Relaxed structures from a DFT study of Mg on Ga's site in GaSb (F-43m)

They can include metastable forms and reference structures, such as a clean host or a free molecule. Learned potentials proposed many of the starting structures, and made any amorphous part.

A periodic cell (Ga26MgSb27, charge -1), relaxed in r2SCAN+rVV10:
54
Lattice="9.157 0 -9.157 0 9.157 -9.157 9.157 9.157 0" pbc="T T T"
Ga 12.204 12.209 -18.286
Ga 15.261 15.259 -18.283
Sb 10.698 10.707 -16.775
Sb 13.729 13.728 -16.795
Sb 16.743 16.754 -16.736
Ga 12.203 9.196 -15.267
Ga 9.181 12.205 -15.269
Ga 15.257 12.213 -15.256
Ga 12.209 15.255 -15.262
Ga 18.286 15.26 -15.254
Ga 15.251 18.294 -15.252
Sb 10.683 7.636 -13.749
Sb 7.627 10.688 -13.744
Sb 13.737 10.674 -13.735
Sb 10.675 13.724 -13.747
Sb 16.794 13.73 -13.727
Sb 13.735 16.788 -13.736
Ga 12.206 6.12 -12.203
Ga 9.155 9.159 -12.217
Ga 15.268 9.191 -12.202
Ga 6.111 12.216 -12.202
Ga 12.214 12.21 -12.215
Ga 18.289 12.209 -12.207
Ga 9.195 15.256 -12.213
Ga 15.261 15.258 -12.208
Ga 12.22 18.294 -12.217
Sb 10.686 4.571 -10.686
Sb 7.63 7.634 -10.681
Sb 13.753 7.634 -10.679
Sb 4.569 10.69 -10.684
Sb 10.683 10.684 -10.682
Sb 16.768 10.717 -10.701
Sb 13.74 13.73 -10.677
Sb 7.637 13.753 -10.679
Sb 10.735 16.753 -10.727
Ga 9.155 6.095 -9.158
Ga 6.096 9.161 -9.156
Ga 12.217 9.158 -9.155
Ga 9.159 12.218 -9.154
Ga 15.259 12.21 -9.183
Ga 12.217 15.26 -9.181
Mg 9.151 18.277 -9.163
Sb 7.625 4.57 -7.628
Sb 4.566 7.636 -7.629
Sb 10.681 7.63 -7.632
Sb 7.632 10.684 -7.627
Sb 13.742 10.689 -7.627
Sb 10.682 13.753 -7.63
Ga 3.047 3.059 -6.106
Ga 6.111 6.119 -6.105
Ga 9.159 9.156 -6.093
Sb 4.579 4.589 -4.576
Sb 7.636 7.633 -4.558
Sb 10.686 10.687 -4.567

A periodic cell (Ga63MgSb64, charge -1), relaxed in r2SCAN+rVV10:
128
Lattice="-12.2093 0 12.2093 0 12.2093 12.2093 -12.2093 12.2093 0" pbc="T T T"
Ga -6.102 6.104 0
Sb -4.577 4.58 4.578
Sb -7.632 7.635 4.577
Sb -10.686 10.688 4.565
Sb -13.733 13.734 4.568
Ga -6.104 0 6.105
Ga -12.21 6.104 6.107
Ga -6.104 6.109 6.105
Ga -9.164 9.168 6.098
Ga -12.209 12.21 6.099
Ga -6.104 12.211 6.105
Ga -15.254 15.258 6.099
Sb -7.631 4.58 7.632
Sb -10.679 7.632 7.629
Sb -4.575 7.634 7.633
Sb -13.736 10.682 7.629
Sb -7.63 10.681 7.631
Sb -16.788 13.74 7.629
Sb -10.681 13.738 7.627
Sb -13.738 16.79 7.631
Ga -9.163 6.103 9.163
Ga -12.21 9.156 9.155
Ga -6.097 9.168 9.165
Ga -15.263 12.21 9.155
Ga -9.155 12.213 9.155
Ga -18.318 15.258 9.164
Ga -12.207 15.265 9.155
Ga -15.251 18.325 9.167
Sb -10.684 4.571 10.685
Sb -13.738 7.629 10.68
Sb -7.629 7.632 10.68
Sb -16.789 10.683 10.681
Sb -10.681 10.683 10.681
Sb -4.564 10.688 10.686
Sb -19.849 13.734 10.685
Sb -13.736 13.738 10.682
Sb -7.626 13.738 10.681
Sb -16.786 16.791 10.68
Sb -10.682 16.793 10.682
Sb -13.73 19.859 10.687
Ga -12.209 6.102 12.209
Ga -6.106 6.105 12.21
Ga -15.263 9.156 12.208
Ga -9.155 9.156 12.211
Ga -18.319 12.21 12.209
Ga -12.209 12.211 12.21
Ga -6.098 12.21 12.21
Ga -21.36 15.27 12.235
Ga -15.263 15.265 12.212
Ga -9.154 15.265 12.207
Ga -12.209 18.325 12.21
Ga -15.273 21.358 12.242
Mg -12.208 24.403 12.21
Sb -13.732 4.571 13.733
Sb -16.788 7.632 13.739
Sb -10.68 7.628 13.738
Sb -19.851 10.687 13.733
Sb -13.736 10.683 13.737
Sb -7.628 10.682 13.737
Sb -16.791 13.738 13.737
Sb -10.681 13.738 13.737
Sb -4.568 13.734 13.733
Sb -19.83 16.797 13.73
Sb -13.735 16.792 13.736
Sb -7.63 16.79 13.739
Sb -16.801 19.826 13.735
Sb -10.686 19.858 13.732
Sb -22.854 13.776 13.771
Sb -13.782 22.849 13.784
Ga -15.254 6.102 15.256
Ga -18.32 9.167 15.255
Ga -12.207 9.156 15.264
Ga -21.36 12.242 15.267
Ga -15.263 12.213 15.264
Ga -9.154 12.209 15.264
Ga -24.392 15.269 15.267
Ga -18.318 15.265 15.265
Ga -12.211 15.265 15.264
Ga -6.099 15.258 15.255
Ga -21.364 18.309 15.264
Ga -15.264 18.316 15.266
Ga -9.165 18.325 15.253
Ga -18.311 21.364 15.264
Ga -12.241 21.357 15.275
Ga -15.273 24.393 15.274
Sb -13.738 7.632 16.789
Sb -16.787 10.681 16.788
Sb -10.681 10.682 16.79
Sb -19.828 13.732 16.799
Sb -13.736 13.738 16.791
Sb -7.629 13.74 16.788
Sb -22.897 16.797 16.797
Sb -16.787 16.786 16.788
Sb -10.679 16.791 16.787
Sb -19.841 19.84 16.787
Sb -13.734 19.826 16.803
Sb -16.8 22.896 16.8
Ga -12.208 6.104 18.312
Ga -15.253 9.168 18.322
Ga -12.208 12.21 18.321
Ga -21.363 15.265 18.31
Ga -15.264 15.265 18.318
Ga -9.163 15.258 18.319
Ga -18.313 18.315 18.314
Ga -21.362 21.365 18.316
Ga -15.264 21.365 18.312
Sb -16.797 13.731 19.83
Sb -19.839 16.787 19.839
Sb -13.73 16.797 19.83
Sb -22.892 19.825 19.825
Sb -16.786 19.84 19.841
Sb -19.826 22.896 19.827
Sb -13.73 10.687 19.854
Sb -10.684 13.735 19.85
Ga -15.265 12.242 21.363
Ga -18.309 15.265 21.363
Ga -12.234 15.271 21.36
Ga -21.362 18.316 21.363
Ga -15.264 18.31 21.364
Ga -24.384 21.357 21.354
Ga -18.315 21.364 21.364
Ga -21.354 24.393 21.354
Sb -22.843 22.849 22.845
Sb -13.77 13.777 22.856
Sb -16.797 16.797 22.897
Sb -19.824 19.826 22.893
Ga -15.267 15.27 24.393
Ga -21.352 21.358 24.387

A periodic cell (Ga26MgSb27, charge -1), relaxed in HSE06:
54
Lattice="9.157 0 -9.157 0 9.157 -9.157 9.157 9.157 0" pbc="T T T"
Ga 12.204 12.209 -18.286
Ga 15.261 15.259 -18.283
Sb 10.698 10.707 -16.775
Sb 13.729 13.728 -16.795
Sb 16.743 16.754 -16.736
Ga 12.203 9.196 -15.267
Ga 9.181 12.205 -15.269
Ga 15.257 12.213 -15.256
Ga 12.209 15.255 -15.262
Ga 18.286 15.26 -15.254
Ga 15.251 18.294 -15.252
Sb 10.683 7.636 -13.749
Sb 7.627 10.688 -13.744
Sb 13.737 10.674 -13.735
Sb 10.675 13.724 -13.747
Sb 16.794 13.73 -13.727
Sb 13.735 16.788 -13.736
Ga 12.206 6.12 -12.203
Ga 9.155 9.159 -12.217
Ga 15.268 9.191 -12.202
Ga 6.111 12.216 -12.202
Ga 12.214 12.21 -12.215
Ga 18.289 12.209 -12.207
Ga 9.195 15.256 -12.213
Ga 15.261 15.258 -12.208
Ga 12.22 18.294 -12.217
Sb 10.686 4.571 -10.686
Sb 7.63 7.634 -10.681
Sb 13.753 7.634 -10.679
Sb 4.569 10.69 -10.684
Sb 10.683 10.684 -10.682
Sb 16.768 10.717 -10.701
Sb 13.74 13.73 -10.677
Sb 7.637 13.753 -10.679
Sb 10.735 16.753 -10.727
Ga 9.155 6.095 -9.158
Ga 6.096 9.161 -9.156
Ga 12.217 9.158 -9.155
Ga 9.159 12.218 -9.154
Ga 15.259 12.21 -9.183
Ga 12.217 15.26 -9.181
Mg 9.151 18.277 -9.163
Sb 7.625 4.57 -7.628
Sb 4.566 7.636 -7.629
Sb 10.681 7.63 -7.632
Sb 7.632 10.684 -7.627
Sb 13.742 10.689 -7.627
Sb 10.682 13.753 -7.63
Ga 3.047 3.059 -6.106
Ga 6.111 6.119 -6.105
Ga 9.159 9.156 -6.093
Sb 4.579 4.589 -4.576
Sb 7.636 7.633 -4.558
Sb 10.686 10.687 -4.567

A periodic cell (Ga26MgSb27, net moment 1 μB), relaxed in HSE06:
54
Lattice="9.157 0 -9.157 0 9.157 -9.157 9.157 9.157 0" pbc="T T T"
Ga 12.2 12.212 -18.288
Ga 15.252 15.262 -18.289
Sb 10.691 10.693 -16.78
Sb 13.724 13.72 -16.793
Sb 16.729 16.731 -16.723
Ga 12.202 9.204 -15.268
Ga 9.183 12.211 -15.272
Ga 15.256 12.22 -15.255
Ga 18.293 15.262 -15.248
Sb 10.685 7.632 -13.748
Sb 7.632 10.686 -13.741
Sb 13.734 10.671 -13.736
Sb 10.676 13.72 -13.748
Sb 16.793 13.723 -13.724
Sb 13.735 16.784 -13.736
Ga 6.106 6.111 -12.206
Ga 12.208 6.125 -12.204
Ga 9.157 9.164 -12.217
Ga 15.268 9.204 -12.203
Ga 12.214 12.219 -12.216
Ga 18.288 12.215 -12.202
Ga 9.185 15.262 -12.218
Sb 10.687 4.566 -10.686
Sb 7.633 7.628 -10.68
Sb 13.753 7.631 -10.682
Sb 4.574 10.687 -10.681
Sb 10.685 10.679 -10.684
Sb 16.773 10.703 -10.695
Sb 7.636 13.746 -10.679
Sb 13.745 13.722 -10.678
Sb 10.749 16.731 -10.74
Ga 9.156 6.098 -9.157
Ga 6.097 9.164 -9.155
Ga 12.217 9.163 -9.157
Ga 9.158 12.22 -9.155
Ga 15.265 12.216 -9.18
Ga 12.223 15.262 -9.175
Mg 9.15 18.261 -9.164
Sb 7.627 4.565 -7.626
Sb 4.568 7.631 -7.626
Sb 10.681 7.627 -7.633
Sb 7.63 10.68 -7.627
Sb 13.74 10.686 -7.63
Sb 10.682 13.745 -7.631
Ga 6.094 0.006 -6.094
Ga 3.049 3.067 -6.105
Ga 6.111 6.125 -6.104
Ga 12.207 6.109 -6.107
Ga 9.158 9.162 -6.095
Sb 4.58 4.584 -4.576
Sb 7.633 7.631 -4.56
Sb 10.682 10.685 -4.57
Ga 3.063 0.006 -3.061
Ga 6.111 3.067 -3.046

A periodic cell (Ga26MgSb27, charge -1), relaxed in DD-RSH-CAM:
54
Lattice="9.157 0 -9.157 0 9.157 -9.157 9.157 9.157 0" pbc="T T T"
Ga 12.204 12.209 -18.286
Ga 15.261 15.259 -18.283
Sb 10.698 10.707 -16.775
Sb 13.729 13.728 -16.795
Sb 16.743 16.754 -16.736
Ga 12.203 9.196 -15.267
Ga 9.181 12.205 -15.269
Ga 15.257 12.213 -15.256
Ga 12.209 15.255 -15.262
Ga 18.286 15.26 -15.254
Ga 15.251 18.294 -15.252
Sb 10.683 7.636 -13.749
Sb 7.627 10.688 -13.744
Sb 13.737 10.674 -13.735
Sb 10.675 13.724 -13.747
Sb 16.794 13.73 -13.727
Sb 13.735 16.788 -13.736
Ga 12.206 6.12 -12.203
Ga 9.155 9.159 -12.217
Ga 15.268 9.191 -12.202
Ga 6.111 12.216 -12.202
Ga 12.214 12.21 -12.215
Ga 18.289 12.209 -12.207
Ga 9.195 15.256 -12.213
Ga 15.261 15.258 -12.208
Ga 12.22 18.294 -12.217
Sb 10.686 4.571 -10.686
Sb 7.63 7.634 -10.681
Sb 13.753 7.634 -10.679
Sb 4.569 10.69 -10.684
Sb 10.683 10.684 -10.682
Sb 16.768 10.717 -10.701
Sb 13.74 13.73 -10.677
Sb 7.637 13.753 -10.679
Sb 10.735 16.753 -10.727
Ga 9.155 6.095 -9.158
Ga 6.096 9.161 -9.156
Ga 12.217 9.158 -9.155
Ga 9.159 12.218 -9.154
Ga 15.259 12.21 -9.183
Ga 12.217 15.26 -9.181
Mg 9.151 18.277 -9.163
Sb 7.625 4.57 -7.628
Sb 4.566 7.636 -7.629
Sb 10.681 7.63 -7.632
Sb 7.632 10.684 -7.627
Sb 13.742 10.689 -7.627
Sb 10.682 13.753 -7.63
Ga 3.047 3.059 -6.106
Ga 6.111 6.119 -6.105
Ga 9.159 9.156 -6.093
Sb 4.579 4.589 -4.576
Sb 7.636 7.633 -4.558
Sb 10.686 10.687 -4.567

A periodic cell (Ga26MgSb27, net moment 1 μB), relaxed in DD-RSH-CAM:
54
Lattice="9.157 0 -9.157 0 9.157 -9.157 9.157 9.157 0" pbc="T T T"
Ga 12.2 12.212 -18.288
Ga 15.252 15.262 -18.289
Sb 10.691 10.693 -16.78
Sb 13.724 13.72 -16.793
Sb 16.729 16.731 -16.723
Ga 12.202 9.204 -15.268
Ga 9.183 12.211 -15.272
Ga 15.256 12.22 -15.255
Ga 18.293 15.262 -15.248
Sb 10.685 7.632 -13.748
Sb 7.632 10.686 -13.741
Sb 13.734 10.671 -13.736
Sb 10.676 13.72 -13.748
Sb 16.793 13.723 -13.724
Sb 13.735 16.784 -13.736
Ga 6.106 6.111 -12.206
Ga 12.208 6.125 -12.204
Ga 9.157 9.164 -12.217
Ga 15.268 9.204 -12.203
Ga 12.214 12.219 -12.216
Ga 18.288 12.215 -12.202
Ga 9.185 15.262 -12.218
Sb 10.687 4.566 -10.686
Sb 7.633 7.628 -10.68
Sb 13.753 7.631 -10.682
Sb 4.574 10.687 -10.681
Sb 10.685 10.679 -10.684
Sb 16.773 10.703 -10.695
Sb 7.636 13.746 -10.679
Sb 13.745 13.722 -10.678
Sb 10.749 16.731 -10.74
Ga 9.156 6.098 -9.157
Ga 6.097 9.164 -9.155
Ga 12.217 9.163 -9.157
Ga 9.158 12.22 -9.155
Ga 15.265 12.216 -9.18
Ga 12.223 15.262 -9.175
Mg 9.15 18.261 -9.164
Sb 7.627 4.565 -7.626
Sb 4.568 7.631 -7.626
Sb 10.681 7.627 -7.633
Sb 7.63 10.68 -7.627
Sb 13.74 10.686 -7.63
Sb 10.682 13.745 -7.631
Ga 6.094 0.006 -6.094
Ga 3.049 3.067 -6.105
Ga 6.111 6.125 -6.104
Ga 12.207 6.109 -6.107
Ga 9.158 9.162 -6.095
Sb 4.58 4.584 -4.576
Sb 7.633 7.631 -4.56
Sb 10.682 10.685 -4.57
Ga 3.063 0.006 -3.061
Ga 6.111 3.067 -3.046
